Relaxed structures: Na6CdSn2

Biaxial strain was applied to Na6CdSn2 in the (100) plane. Positive strain is tensile. The atoms and the rest of the lattice relaxed, so that the only stress is the imposed one.

Na6CdSn2 (C2/m), relaxed in AM05 (SIESTA):
{"group": "C2/m", "cell": {"a": 10.308, "b": 5.461, "c": 9.315, "beta": 96.51}, "sites": [["Cd", "2a", 0, 0, 0], ["Na", "4i", 0.0182, 0.5, 0.7132], ["Na", "4i", 0.1696, 0, 0.6007], ["Na", "4i", 0.1944, 0.5, 0.057], ["Sn", "4i", 0.1602, 0, 0.2595]]}

Na6CdSn2 (C2/m), -1% biaxial strain in the (100) plane, relaxed in r2SCAN (VASP):
{"group": "C2/m", "cell": {"a": 10.303, "b": 5.402, "c": 9.261, "beta": 96.29}, "sites": [["Cd", "2a", 0, 0, 0], ["Na", "4i", 0.022, 0.5, 0.719], ["Na", "4i", 0.1724, 0, 0.5979], ["Na", "4i", 0.2004, 0.5, 0.065], ["Sn", "4i", 0.158, 0, 0.2579]]}

Na6CdSn2 (C2/m), -1% biaxial strain in the (100) plane, relaxed in PBEsol (VASP):
{"group": "C2/m", "cell": {"a": 10.282, "b": 5.386, "c": 9.167, "beta": 96.3}, "sites": [["Cd", "2a", 0, 0, 0], ["Na", "4i", 0.0186, 0.5, 0.7123], ["Na", "4i", 0.1702, 0, 0.6012], ["Na", "4i", 0.194, 0.5, 0.0566], ["Sn", "4i", 0.1598, 0, 0.2593]]}

Na6CdSn2 (C2/m), -1% biaxial strain in the (100) plane, relaxed in AM05 (SIESTA):
{"group": "C2/m", "cell": {"a": 10.366, "b": 5.409, "c": 9.211, "beta": 96.06}, "sites": [["Cd", "2a", 0, 0, 0], ["Na", "4i", 0.0173, 0.5, 0.7106], ["Na", "4i", 0.1706, 0, 0.603], ["Na", "4i", 0.1924, 0.5, 0.0545], ["Sn", "4i", 0.1607, 0, 0.2599]]}

Na6CdSn2 (C2/m), -2% biaxial strain in the (100) plane, relaxed in r2SCAN (VASP):
{"group": "C2/m", "cell": {"a": 10.354, "b": 5.347, "c": 9.168, "beta": 95.97}, "sites": [["Cd", "2a", 0, 0, 0], ["Na", "4i", 0.0214, 0.5, 0.7169], ["Na", "4i", 0.1726, 0, 0.5999], ["Na", "4i", 0.1986, 0.5, 0.0604], ["Sn", "4i", 0.1586, 0, 0.2583]]}

Na6CdSn2 (C2/m), -2% biaxial strain in the (100) plane, relaxed in PBEsol (VASP):
{"group": "C2/m", "cell": {"a": 10.348, "b": 5.332, "c": 9.074, "beta": 96.04}, "sites": [["Cd", "2a", 0, 0, 0], ["Na", "4i", 0.0171, 0.5, 0.7107], ["Na", "4i", 0.1704, 0, 0.6031], ["Na", "4i", 0.1923, 0.5, 0.054], ["Sn", "4i", 0.1609, 0, 0.2596]]}

Na6CdSn2 (C2/m), -2% biaxial strain in the (100) plane, relaxed in AM05 (SIESTA):
{"group": "C2/m", "cell": {"a": 10.432, "b": 5.354, "c": 9.118, "beta": 95.88}, "sites": [["Cd", "2a", 0, 0, 0], ["Na", "4i", 0.0152, 0.5, 0.7096], ["Na", "4i", 0.1693, 0, 0.6053], ["Na", "4i", 0.1908, 0.5, 0.0519], ["Sn", "4i", 0.1622, 0, 0.2604]]}

Na6CdSn2 (C2/m), -3% biaxial strain in the (100) plane, relaxed in r2SCAN (VASP) (doubtful: two programs disagree under PBEsol):
{"group": "C2/m", "cell": {"a": 10.41, "b": 5.292, "c": 9.074, "beta": 95.87}, "sites": [["Cd", "2a", 0, 0, 0], ["Na", "4i", 0.0174, 0.5, 0.7123], ["Na", "4i", 0.1724, 0, 0.6016], ["Na", "4i", 0.1947, 0.5, 0.0569], ["Sn", "4i", 0.1608, 0, 0.2587]]}

Na6CdSn2 (C2/m), -3% biaxial strain in the (100) plane, relaxed in PBEsol (VASP) (doubtful: two programs disagree under PBEsol):
{"group": "C2/m", "cell": {"a": 10.416, "b": 5.277, "c": 8.982, "beta": 95.7}, "sites": [["Cd", "2a", 0, 0, 0], ["Na", "4i", 0.016, 0.5, 0.7082], ["Na", "4i", 0.1709, 0, 0.6057], ["Na", "4i", 0.1899, 0.5, 0.0508], ["Sn", "4i", 0.1612, 0, 0.2603]]}

Na6CdSn2 (C2/m), -3% biaxial strain in the (100) plane, relaxed in AM05 (SIESTA):
{"group": "C2/m", "cell": {"a": 10.501, "b": 5.3, "c": 9.025, "beta": 95.49}, "sites": [["Cd", "2a", 0, 0, 0], ["Na", "4i", 0.0149, 0.5, 0.7079], ["Na", "4i", 0.1706, 0, 0.6071], ["Na", "4i", 0.1893, 0.5, 0.0498], ["Sn", "4i", 0.1621, 0, 0.261]]}

Na6CdSn2 (C2/m), -3% biaxial strain in the (100) plane, other dimensions held, relaxed in r2SCAN (VASP):
{"group": "C2/m", "cell": {"a": 10.258, "b": 5.292, "c": 9.074, "beta": 96.47}, "sites": [["Cd", "2a", 0, 0, 0], ["Na", "4i", 0.0168, 0.5, 0.7111], ["Na", "4i", 0.1718, 0, 0.6027], ["Na", "4i", 0.1939, 0.5, 0.0559], ["Sn", "4i", 0.1616, 0, 0.2603]]}

Na6CdSn2 (C2/m), -3% biaxial strain in the (100) plane, other dimensions held, relaxed in PBEsol (VASP):
{"group": "C2/m", "cell": {"a": 10.218, "b": 5.277, "c": 8.982, "beta": 96.37}, "sites": [["Cd", "2a", 0, 0, 0], ["Na", "4i", 0.0143, 0.5, 0.7064], ["Na", "4i", 0.1679, 0, 0.6059], ["Na", "4i", 0.19, 0.5, 0.0512], ["Sn", "4i", 0.1628, 0, 0.262]]}

Na6CdSn2 (C2/m), -3% biaxial strain in the (100) plane, other dimensions held, relaxed in AM05 (SIESTA):
{"group": "C2/m", "cell": {"a": 10.304, "b": 5.3, "c": 9.025, "beta": 96.25}, "sites": [["Cd", "2a", 0, 0, 0], ["Na", "4i", 0.0123, 0.5, 0.7065], ["Na", "4i", 0.1668, 0, 0.6071], ["Na", "4i", 0.1894, 0.5, 0.0501], ["Sn", "4i", 0.1646, 0, 0.2625]]}
